Relaxed structures: Li2EuGeS4

Films of Li2EuGeS4 with (100) faces were cut to different thicknesses. Each has the bulk's composition, and bare surfaces. The in-plane lattice was held at the bulk's, and all atoms relaxed.

Li2EuGeS4 (I-42m), spin-polarized, relaxed in r2SCAN:
{"group": "I-42m", "cell": {"a": 6.537, "c": 7.695}, "sites": [["Eu", "2a", 0, 0, 0], ["Ge", "2b", 0, 0, 0.5], ["Li", "4d", 0, 0.5, 0.25], ["S", "8i", 0.1973, 0.1973, 0.3361]]}

The (100) surface of Li2EuGeS4 (I-42m), 6.5 Å film, spin-polarized, relaxed in PBEsol:
16
Lattice="6.4896 0 0 0 7.4683 0 0 0 18.8411" pbc="T T F"
S 4.299 1.565 6.376
S 2.191 5.903 6.376
Ge 3.245 0 7.499
Eu 3.245 3.734 7.898
Li 5.966 1.481 8.026
Li 0.524 5.987 8.026
S 1.749 1.125 8.834
S 4.741 6.343 8.834
S 4.993 2.609 10.007
S 1.496 4.859 10.007
Li 2.721 2.253 10.816
Li 3.769 5.215 10.816
Eu 0 0 10.943
Ge 0 3.734 11.342
S 1.054 2.169 12.465
S 5.436 5.299 12.465

The (100) surface of Li2EuGeS4 (I-42m), 6.5 Å film, spin-polarized, relaxed in r2SCAN:
16
Lattice="6.537 0 0 0 7.6954 0 0 0 18.8411" pbc="T T F"
S 4.328 1.552 6.383
S 2.209 6.143 6.383
Ge 3.268 0 7.506
Eu 3.268 3.848 7.83
Li 6.006 1.504 8.044
Li 0.531 6.191 8.044
S 1.772 1.119 8.834
S 4.765 6.576 8.834
S 5.04 2.729 10.007
S 1.497 4.967 10.007
Li 2.738 2.343 10.797
Li 3.799 5.352 10.797
Eu 0 0 11.011
Ge 0 3.848 11.335
S 1.059 2.295 12.458
S 5.477 5.4 12.458

The (100) surface of Li2EuGeS4 (I-42m), 9.7 Å film, spin-polarized, relaxed in PBEsol:
24
Lattice="6.4896 0 0 0 7.4683 0 0 0 22.086" pbc="T T F"
S 4.282 1.557 6.403
S 2.207 5.911 6.403
Ge 3.245 0 7.556
Li 6.124 1.476 7.873
Li 0.365 5.992 7.873
Eu 3.245 3.734 8.001
S 1.815 1.137 8.927
S 4.675 6.331 8.927
S 5.153 2.453 9.804
S 1.337 5.015 9.804
Eu 0 0 11.043
Li 3.245 1.697 11.043
Ge 0 3.734 11.043
Li 3.245 5.771 11.043
S 1.337 2.453 12.282
S 5.153 5.015 12.282
S 4.675 1.137 13.159
S 1.815 6.331 13.159
Eu 3.245 3.734 14.085
Li 0.365 1.476 14.213
Li 6.124 5.992 14.213
Ge 3.245 0 14.53
S 2.207 1.557 15.683
S 4.282 5.911 15.683

The (100) surface of Li2EuGeS4 (I-42m), 9.7 Å film, spin-polarized, relaxed in r2SCAN:
24
Lattice="6.537 0 0 0 7.6954 0 0 0 22.086" pbc="T T F"
S 4.32 1.546 6.39
S 2.217 6.149 6.39
Ge 3.268 0 7.533
Li 6.164 1.508 7.876
Eu 3.268 3.848 7.927
Li 0.373 6.188 7.876
S 1.842 1.14 8.898
S 4.695 6.556 8.898
S 5.207 2.572 9.809
S 1.33 5.123 9.809
Eu 0 0 11.043
Li 3.268 1.781 11.043
Ge 0 3.848 11.043
Li 3.268 5.914 11.043
S 1.33 2.572 12.277
S 5.207 5.123 12.277
S 4.695 1.14 13.188
S 1.842 6.556 13.188
Li 0.373 1.508 14.21
Eu 3.268 3.848 14.159
Li 6.164 6.188 14.21
Ge 3.268 0 14.553
S 2.217 1.546 15.696
S 4.32 6.149 15.696

The (100) surface of Li2EuGeS4 (I-42m), 13.0 Å film, spin-polarized, relaxed in PBEsol:
32
Lattice="6.4896 0 0 0 7.4683 0 0 0 25.3309" pbc="T T F"
S 4.283 1.549 6.413
S 2.207 5.919 6.413
Ge 3.245 0 7.575
Li 6.111 1.478 7.898
Li 0.379 5.99 7.898
Eu 3.245 3.734 7.98
S 1.797 1.138 8.931
S 4.692 6.33 8.931
S 5.144 2.493 9.808
S 1.346 4.975 9.808
Li 3.143 1.793 10.982
Li 3.346 5.675 10.982
Eu 0 0 11.091
Ge 0 3.734 11.077
S 1.269 2.443 12.369
S 5.221 5.025 12.369
S 4.514 1.291 12.962
S 1.976 6.178 12.962
Eu 3.245 3.734 14.24
Ge 3.245 0 14.254
Li 6.388 1.941 14.349
Li 0.101 5.527 14.349
S 1.899 1.241 15.523
S 4.591 6.228 15.523
S 5.042 2.596 16.4
S 1.447 4.872 16.4
Eu 0 0 17.351
Li 2.866 2.256 17.433
Li 3.624 5.213 17.433
Ge 0 3.734 17.756
S 1.038 2.185 18.918
S 5.452 5.283 18.918

The (100) surface of Li2EuGeS4 (I-42m), 13.0 Å film, spin-polarized, relaxed in r2SCAN:
32
Lattice="6.537 0 0 0 7.6954 0 0 0 25.3309" pbc="T T F"
S 4.32 1.539 6.389
S 2.217 6.156 6.389
Ge 3.268 0 7.541
Li 6.148 1.506 7.895
Eu 3.268 3.848 7.891
Li 0.389 6.189 7.895
S 1.826 1.137 8.896
S 4.711 6.559 8.896
S 5.191 2.613 9.797
S 1.346 5.083 9.797
Li 3.171 1.861 10.968
Li 3.366 5.835 10.968
Eu 0 0 11.089
Ge 0 3.848 11.055
S 1.256 2.553 12.34
S 5.281 5.142 12.34
S 4.524 1.295 12.991
S 2.013 6.401 12.991
Eu 3.268 3.848 14.242
Ge 3.268 0 14.276
Li 6.439 1.987 14.363
Li 0.098 5.708 14.363
S 1.922 1.235 15.534
S 4.615 6.46 15.534
S 5.094 2.711 16.435
S 1.443 4.984 16.435
Eu 0 0 17.44
Li 2.88 2.341 17.436
Li 3.657 5.354 17.436
Ge 0 3.848 17.79
S 1.052 2.309 18.942
S 5.485 5.387 18.942

The (100) surface of Li2EuGeS4 (I-42m), 16.2 Å film, spin-polarized, relaxed in PBEsol:
40
Lattice="6.4896 0 0 0 7.4683 0 0 0 28.5758" pbc="T T F"
S 4.282 1.554 6.415
S 2.207 5.915 6.415
Ge 3.245 0 7.571
Li 6.114 1.483 7.895
Li 0.375 5.986 7.895
Eu 3.245 3.734 7.992
S 1.8 1.138 8.927
S 4.689 6.33 8.927
S 5.153 2.488 9.815
S 1.337 4.98 9.815
Li 3.162 1.769 10.985
Li 3.328 5.699 10.985
Eu 0 0 11.076
Ge 0 3.734 11.092
S 1.301 2.446 12.356
S 5.188 5.023 12.356
S 4.523 1.258 12.97
S 1.966 6.211 12.97
Ge 3.245 0 14.288
Li 0 1.826 14.288
Eu 3.245 3.734 14.288
Li 0 5.643 14.288
S 1.966 1.258 15.606
S 4.523 6.211 15.606
S 5.188 2.446 16.22
S 1.301 5.023 16.22
Eu 0 0 17.5
Ge 0 3.734 17.484
Li 3.328 1.769 17.591
Li 3.162 5.699 17.591
S 1.337 2.488 18.761
S 5.153 4.98 18.761
S 4.689 1.138 19.649
S 1.8 6.33 19.649
Eu 3.245 3.734 20.583
Li 0.375 1.483 20.681
Li 6.114 5.986 20.681
Ge 3.245 0 21.005
S 2.207 1.554 22.161
S 4.282 5.915 22.161

The (100) surface of Li2EuGeS4 (I-42m), 16.2 Å film, spin-polarized, relaxed in r2SCAN:
40
Lattice="6.537 0 0 0 7.6954 0 0 0 28.5758" pbc="T T F"
S 4.321 1.542 6.377
S 2.216 6.153 6.377
Ge 3.268 0 7.525
Li 6.154 1.511 7.876
Eu 3.268 3.848 7.89
Li 0.383 6.184 7.876
S 1.829 1.139 8.88
S 4.708 6.556 8.88
S 5.201 2.606 9.79
S 1.336 5.09 9.79
Li 3.19 1.844 10.962
Li 3.347 5.852 10.962
Eu 0 0 11.058
Ge 0 3.848 11.054
S 1.286 2.559 12.319
S 5.251 5.136 12.319
S 4.541 1.262 12.983
S 1.996 6.434 12.983
Ge 3.268 0 14.288
Li 0 1.895 14.288
Eu 3.268 3.848 14.288
Li 0 5.801 14.288
S 1.996 1.262 15.593
S 4.541 6.434 15.593
S 5.251 2.559 16.257
S 1.286 5.136 16.257
Eu 0 0 17.518
Ge 0 3.848 17.522
Li 3.347 1.844 17.613
Li 3.19 5.852 17.613
S 1.336 2.606 18.786
S 5.201 5.09 18.786
S 4.708 1.139 19.696
S 1.829 6.556 19.696
Li 0.383 1.511 20.7
Eu 3.268 3.848 20.686
Li 6.154 6.184 20.7
Ge 3.268 0 21.051
S 2.216 1.542 22.199
S 4.321 6.153 22.199
